Relaxed structures: SnGeBi2Te5

One point defect at a time was put into SnGeBi2Te5: Ge vacancy; Ge-on-Sn antisite; Bi vacancy (site 2 of 2). The perfect cell has 36 atoms. Its lattice was held, and the atoms relaxed.

SnGeBi2Te5 (R3m), relaxed in r2SCAN+rVV10:
{"group": "R3m", "cell": {"a": 4.324, "c": 54.96}, "sites": [["Bi", "3a", 0, 0, 0.0993], ["Bi", "3a", 0, 0, 0.6905], ["Ge", "3a", 0, 0, 0.9099], ["Sn", "3a", 0, 0, 0.5081], ["Te", "3a", 0, 0, 0.2038], ["Te", "3a", 0, 0, 0.3961], ["Te", "3a", 0, 0, 0.6011], ["Te", "3a", 0, 0, 0.7988], ["Te", "3a", 0, 0, 0.9924]]}

SnGeBi2Te5 (R3m), relaxed in rVV10:
{"group": "R3m", "cell": {"a": 4.418, "c": 55.412}, "sites": [["Bi", "3a", 0, 0, 0.0987], ["Bi", "3a", 0, 0, 0.6896], ["Ge", "3a", 0, 0, 0.9113], ["Sn", "3a", 0, 0, 0.5081], ["Te", "3a", 0, 0, 0.2042], ["Te", "3a", 0, 0, 0.3955], ["Te", "3a", 0, 0, 0.6029], ["Te", "3a", 0, 0, 0.7982], ["Te", "3a", 0, 0, 0.9914]]}

A neutral Ge vacancy in SnGeBi2Te5 (R3m), 36-atom cell, relaxed in r2SCAN+rVV10:
{"group": "R3m", "cell": {"a": 8.648, "c": 54.96}, "sites": [["Bi", "3a", 0, 0, 0.3106], ["Bi", "3a", 0, 0, 0.9014], ["Bi", "9b", 0.1669, 0.3338, 0.6435], ["Bi", "9b", 0.167, 0.3341, 0.2343], ["Ge", "9b", 0.1798, 0.3596, 0.4198], ["Sn", "3a", 0, 0, 0.4912], ["Sn", "9b", 0.1674, 0.3347, 0.825], ["Te", "3a", 0, 0, 0.0088], ["Te", "3a", 0, 0, 0.2015], ["Te", "3a", 0, 0, 0.4005], ["Te", "3a", 0, 0, 0.6049], ["Te", "3a", 0, 0, 0.7953], ["Te", "9b", 0.0001, 0.5, 0.2016], ["Te", "9b", 0.0034, 0.5017, 0.7961], ["Te", "9b", 0.1668, 0.3336, 0.9379], ["Te", "9b", 0.1674, 0.3347, 0.342], ["Te", "9b", 0.1697, 0.3393, 0.7322]]}

A neutral Ge vacancy in SnGeBi2Te5 (R3m), 36-atom cell, relaxed in rVV10:
{"group": "R3m", "cell": {"a": 8.837, "c": 55.412}, "sites": [["Bi", "3a", 0, 0, 0.3116], ["Bi", "3a", 0, 0, 0.9018], ["Bi", "9b", 0.1671, 0.3343, 0.2348], ["Bi", "9b", 0.1672, 0.3343, 0.6444], ["Ge", "9b", 0.1773, 0.3545, 0.4189], ["Sn", "3a", 0, 0, 0.4903], ["Sn", "9b", 0.1679, 0.3358, 0.8245], ["Te", "3a", 0, 0, 0.0102], ["Te", "3a", 0, 0, 0.202], ["Te", "3a", 0, 0, 0.3984], ["Te", "3a", 0, 0, 0.6055], ["Te", "3a", 0, 0, 0.7949], ["Te", "9b", 0.0003, 0.5002, 0.2019], ["Te", "9b", 0.0039, 0.502, 0.7949], ["Te", "9b", 0.1668, 0.3336, 0.9383], ["Te", "9b", 0.1678, 0.3356, 0.343], ["Te", "9b", 0.1722, 0.3445, 0.7315]]}

A neutral Ge-on-Sn antisite in SnGeBi2Te5 (R3m), 36-atom cell, relaxed in r2SCAN+rVV10:
{"group": "R3m", "cell": {"a": 8.648, "c": 54.96}, "sites": [["Bi", "3a", 0, 0, 0.3088], ["Bi", "3a", 0, 0, 0.8991], ["Bi", "9b", 0.1667, 0.3334, 0.6427], ["Bi", "9b", 0.1668, 0.3335, 0.2338], ["Ge", "3a", 0, 0, 0.0909], ["Ge", "3a", 0, 0, 0.49], ["Ge", "9b", 0.0011, 0.5006, 0.0905], ["Sn", "9b", 0.0013, 0.5007, 0.4924], ["Te", "3a", 0, 0, 0.0075], ["Te", "3a", 0, 0, 0.2012], ["Te", "3a", 0, 0, 0.3991], ["Te", "3a", 0, 0, 0.6038], ["Te", "3a", 0, 0, 0.7966], ["Te", "9b", 0.001, 0.5005, 0.0073], ["Te", "9b", 0.0014, 0.5007, 0.6035], ["Te", "9b", 0.0033, 0.5017, 0.2006], ["Te", "9b", 0.1677, 0.3353, 0.7328], ["Te", "9b", 0.1723, 0.3445, 0.1307]]}

A neutral Ge-on-Sn antisite in SnGeBi2Te5 (R3m), 36-atom cell, relaxed in rVV10:
{"group": "R3m", "cell": {"a": 8.837, "c": 55.412}, "sites": [["Bi", "3a", 0, 0, 0.3999], ["Bi", "3a", 0, 0, 0.8098], ["Bi", "9b", 0.1667, 0.3335, 0.1436], ["Bi", "9b", 0.1668, 0.3336, 0.7345], ["Ge", "3a", 0, 0, 0.5895], ["Ge", "3a", 0, 0, 0.9901], ["Ge", "9b", 0.0011, 0.5005, 0.589], ["Sn", "9b", 0.0013, 0.5007, 0.9923], ["Te", "3a", 0, 0, 0.1044], ["Te", "3a", 0, 0, 0.2961], ["Te", "3a", 0, 0, 0.5086], ["Te", "3a", 0, 0, 0.7017], ["Te", "3a", 0, 0, 0.8972], ["Te", "9b", 0.001, 0.5005, 0.5084], ["Te", "9b", 0.0015, 0.5008, 0.1041], ["Te", "9b", 0.0037, 0.5018, 0.7012], ["Te", "9b", 0.1678, 0.3355, 0.2309], ["Te", "9b", 0.1722, 0.3444, 0.6303]]}

A neutral Bi vacancy (site 2 of 2) in SnGeBi2Te5 (R3m), 36-atom cell, relaxed in r2SCAN+rVV10:
{"group": "R3m", "cell": {"a": 8.648, "c": 54.96}, "sites": [["Bi", "3a", 0, 0, 0.904], ["Bi", "9b", 0.0006, 0.5003, 0.9001], ["Bi", "9b", 0.0108, 0.5054, 0.312], ["Ge", "3a", 0, 0, 0.0909], ["Ge", "9b", 0.0015, 0.5008, 0.0908], ["Sn", "3a", 0, 0, 0.4948], ["Sn", "9b", 0.0026, 0.5013, 0.4931], ["Te", "3a", 0, 0, 0.0082], ["Te", "3a", 0, 0, 0.1993], ["Te", "3a", 0, 0, 0.3989], ["Te", "3a", 0, 0, 0.6027], ["Te", "3a", 0, 0, 0.7959], ["Te", "9b", 0.017, 0.5085, 0.0058], ["Te", "9b", 0.1668, 0.3337, 0.7327], ["Te", "9b", 0.1669, 0.3338, 0.5321], ["Te", "9b", 0.1674, 0.3348, 0.1301], ["Te", "9b", 0.1695, 0.3389, 0.9349]]}

A neutral Bi vacancy (site 2 of 2) in SnGeBi2Te5 (R3m), 36-atom cell, relaxed in rVV10:
{"group": "R3m", "cell": {"a": 8.837, "c": 55.412}, "sites": [["Bi", "3a", 0, 0, 0.9059], ["Bi", "9b", 0.0005, 0.5003, 0.9012], ["Bi", "9b", 0.0087, 0.5043, 0.3122], ["Ge", "3a", 0, 0, 0.0879], ["Ge", "9b", 0.0008, 0.5004, 0.0887], ["Sn", "3a", 0, 0, 0.4946], ["Sn", "9b", 0.0024, 0.5012, 0.4926], ["Te", "3a", 0, 0, 0.0087], ["Te", "3a", 0, 0, 0.2007], ["Te", "3a", 0, 0, 0.3968], ["Te", "3a", 0, 0, 0.604], ["Te", "3a", 0, 0, 0.7953], ["Te", "9b", 0.002, 0.501, 0.3968], ["Te", "9b", 0.0209, 0.5104, 0.0067], ["Te", "9b", 0.1673, 0.3346, 0.1294], ["Te", "9b", 0.1679, 0.3358, 0.5339], ["Te", "9b", 0.1697, 0.3394, 0.937]]}
